Relaxed structures: ReWTe4

In ReWTe4, every Te atom was replaced by S or Se. Each began in the structure of ReWTe4, and the atoms and the lattice relaxed within its symmetry.

ReWTe4 (P-3m1), spin-polarized, unstable to distortion according to a learned potential, relaxed in rev-vdW-DF2 (VASP):
{"group": "P-3m1", "cell": {"a": 3.584, "c": 27.583}, "sites": [["Re", "2d", "1/3", "2/3", 0.1227], ["Te", "2d", "1/3", "2/3", 0.3076], ["Te", "2d", "1/3", "2/3", 0.4384], ["Te", "2d", "1/3", "2/3", 0.8147], ["Te", "2d", "1/3", "2/3", 0.9404], ["W", "2d", "1/3", "2/3", 0.627]]}

ReWTe4 (P-3m1), spin-polarized, unstable to distortion according to a learned potential, relaxed in r2SCAN+rVV10 (VASP) (doubtful):
{"group": "P-3m1", "cell": {"a": 3.594, "c": 27.884}, "sites": [["Re", "2d", "1/3", "2/3", 0.1227], ["Te", "2d", "1/3", "2/3", 0.3092], ["Te", "2d", "1/3", "2/3", 0.4371], ["Te", "2d", "1/3", "2/3", 0.816], ["Te", "2d", "1/3", "2/3", 0.939], ["W", "2d", "1/3", "2/3", 0.6268]]}
